Relaxed structures: Hf3Zn2

Films of Hf3Zn2 with (110) faces were cut to different thicknesses. Each has the bulk's composition, and bare surfaces. The in-plane lattice was held at the bulk's, and all atoms relaxed.

Hf3Zn2 (P4/mmm), relaxed in PBEsol:
{"group": "P4/mmm", "cell": {"a": 3.222, "c": 17.529}, "sites": [["Hf", "1a", 0, 0, 0], ["Hf", "1d", 0.5, 0.5, 0.5], ["Hf", "2g", 0, 0, 0.1894], ["Hf", "2g", 0, 0, 0.3825], ["Zn", "2h", 0.5, 0.5, 0.0944], ["Zn", "2h", 0.5, 0.5, 0.2843]]}

The (110) surface of Hf3Zn2 (P4/mmm), 4.6 Å film, relaxed in r2SCAN:
20
Lattice="17.6282 0 0 0 4.5992 0 0 0 15.28" pbc="T T F"
Hf 0 2.3 6.427
Hf 3.263 2.3 6.422
Hf 14.365 2.3 6.422
Zn 1.643 0 6.539
Zn 4.931 0 6.465
Zn 12.697 0 6.465
Zn 15.986 0 6.539
Hf 6.629 2.3 6.624
Hf 10.999 2.3 6.624
Hf 8.814 0 6.701
Hf 8.814 2.3 8.579
Hf 6.629 0 8.656
Hf 10.999 0 8.656
Zn 1.643 2.3 8.741
Zn 15.986 2.3 8.741
Zn 4.931 2.3 8.815
Zn 12.697 2.3 8.815
Hf 0 0 8.853
Hf 3.263 0 8.858
Hf 14.365 0 8.858

The (110) surface of Hf3Zn2 (P4/mmm), 4.6 Å film, relaxed in PBEsol:
20
Lattice="17.5314 0 0 0 4.5568 0 0 0 15.28" pbc="T T F"
Hf 0 2.278 6.371
Zn 1.517 0 6.472
Zn 4.907 0 6.48
Zn 12.624 0 6.48
Zn 16.014 0 6.472
Hf 3.156 2.278 6.546
Hf 14.375 2.278 6.546
Hf 6.623 2.278 6.647
Hf 10.909 2.278 6.647
Hf 8.766 0 6.692
Hf 6.623 0 8.633
Hf 10.909 0 8.633
Hf 8.766 2.278 8.588
Hf 3.156 0 8.734
Hf 14.375 0 8.734
Zn 1.517 2.278 8.808
Zn 4.907 2.278 8.8
Zn 12.624 2.278 8.8
Zn 16.014 2.278 8.808
Hf 0 0 8.909

The (110) surface of Hf3Zn2 (P4/mmm), 6.8 Å film, relaxed in r2SCAN:
30
Lattice="17.6282 0 0 0 4.5992 0 0 0 17.56" pbc="T T F"
Zn 1.656 0 6.423
Zn 4.948 0 6.351
Zn 12.68 0 6.351
Zn 15.972 0 6.423
Hf 3.284 2.3 6.432
Hf 14.345 2.3 6.432
Hf 0 2.3 6.537
Hf 6.569 2.3 6.684
Hf 11.059 2.3 6.684
Hf 8.814 0 6.76
Hf 0 0 8.78
Hf 3.323 0 8.78
Hf 6.63 0 8.78
Hf 10.998 0 8.78
Hf 14.306 0 8.78
Zn 1.706 2.3 8.78
Zn 4.851 2.3 8.78
Hf 8.814 2.3 8.78
Zn 12.777 2.3 8.78
Zn 15.922 2.3 8.78
Hf 8.814 0 10.8
Hf 6.569 2.3 10.876
Hf 11.059 2.3 10.876
Hf 0 2.3 11.023
Zn 1.656 0 11.137
Zn 15.972 0 11.137
Hf 3.284 2.3 11.128
Hf 14.345 2.3 11.128
Zn 4.948 0 11.209
Zn 12.68 0 11.209

The (110) surface of Hf3Zn2 (P4/mmm), 6.8 Å film, relaxed in PBEsol:
30
Lattice="17.5314 0 0 0 4.5568 0 0 0 17.56" pbc="T T F"
Zn 1.651 0 6.423
Zn 4.936 0 6.351
Zn 12.596 0 6.351
Zn 15.881 0 6.423
Hf 3.282 2.278 6.5
Hf 14.249 2.278 6.5
Hf 0 2.278 6.586
Hf 6.565 2.278 6.696
Hf 10.966 2.278 6.696
Hf 8.766 0 6.801
Hf 0 0 8.78
Hf 3.303 0 8.78
Hf 6.588 0 8.78
Hf 10.944 0 8.78
Hf 14.228 0 8.78
Zn 1.692 2.278 8.78
Zn 4.86 2.278 8.78
Hf 8.766 2.278 8.78
Zn 12.672 2.278 8.78
Zn 15.839 2.278 8.78
Hf 8.766 0 10.759
Hf 6.565 2.278 10.864
Hf 10.966 2.278 10.864
Hf 0 2.278 10.974
Zn 1.651 0 11.137
Zn 15.881 0 11.137
Hf 3.282 2.278 11.06
Hf 14.249 2.278 11.06
Zn 4.936 0 11.209
Zn 12.596 0 11.209

The (110) surface of Hf3Zn2 (P4/mmm), 9.1 Å film, relaxed in r2SCAN:
40
Lattice="17.6282 0 0 0 4.5992 0 0 0 19.84" pbc="T T F"
Zn 1.605 0 6.362
Zn 4.95 0 6.38
Zn 12.678 0 6.38
Zn 16.023 0 6.362
Hf 0 2.3 6.444
Hf 3.255 2.3 6.421
Hf 14.374 2.3 6.421
Hf 8.814 0 6.682
Hf 6.55 2.3 6.662
Hf 11.078 2.3 6.662
Hf 0 0 8.736
Hf 3.305 0 8.689
Hf 14.323 0 8.689
Hf 8.814 2.3 8.728
Hf 6.711 0 8.778
Hf 10.917 0 8.778
Zn 1.662 2.3 8.799
Zn 15.966 2.3 8.799
Zn 4.911 2.3 8.856
Zn 12.718 2.3 8.856
Zn 1.662 0 11.041
Zn 4.911 0 10.984
Zn 12.718 0 10.984
Zn 15.966 0 11.041
Hf 8.814 0 11.112
Hf 0 2.3 11.104
Hf 6.711 2.3 11.062
Hf 10.917 2.3 11.062
Hf 3.305 2.3 11.151
Hf 14.323 2.3 11.151
Hf 6.55 0 13.178
Hf 11.078 0 13.178
Hf 8.814 2.3 13.158
Hf 0 0 13.396
Hf 3.255 0 13.419
Hf 14.374 0 13.419
Zn 1.605 2.3 13.478
Zn 4.95 2.3 13.46
Zn 12.678 2.3 13.46
Zn 16.023 2.3 13.478

The (110) surface of Hf3Zn2 (P4/mmm), 9.1 Å film, relaxed in PBEsol:
40
Lattice="17.5314 0 0 0 4.5568 0 0 0 19.84" pbc="T T F"
Zn 1.606 0 6.377
Zn 4.915 0 6.418
Zn 12.616 0 6.418
Zn 15.925 0 6.377
Hf 0 2.278 6.476
Hf 3.239 2.278 6.494
Hf 14.293 2.278 6.494
Hf 8.766 0 6.688
Hf 6.538 2.278 6.664
Hf 10.994 2.278 6.664
Hf 0 0 8.73
Hf 3.29 0 8.721
Hf 14.241 0 8.721
Hf 8.766 2.278 8.712
Hf 6.701 0 8.764
Hf 10.831 0 8.764
Zn 1.638 2.278 8.819
Zn 15.894 2.278 8.819
Zn 4.933 2.278 8.869
Zn 12.598 2.278 8.869
Zn 1.638 0 11.021
Zn 4.933 0 10.971
Zn 12.598 0 10.971
Zn 15.894 0 11.021
Hf 8.766 0 11.128
Hf 0 2.278 11.11
Hf 3.29 2.278 11.119
Hf 6.701 2.278 11.076
Hf 10.831 2.278 11.076
Hf 14.241 2.278 11.119
Hf 6.538 0 13.176
Hf 10.994 0 13.176
Hf 8.766 2.278 13.152
Hf 3.239 0 13.346
Hf 14.293 0 13.346
Hf 0 0 13.364
Zn 4.915 2.278 13.422
Zn 12.616 2.278 13.422
Zn 1.606 2.278 13.463
Zn 15.925 2.278 13.463
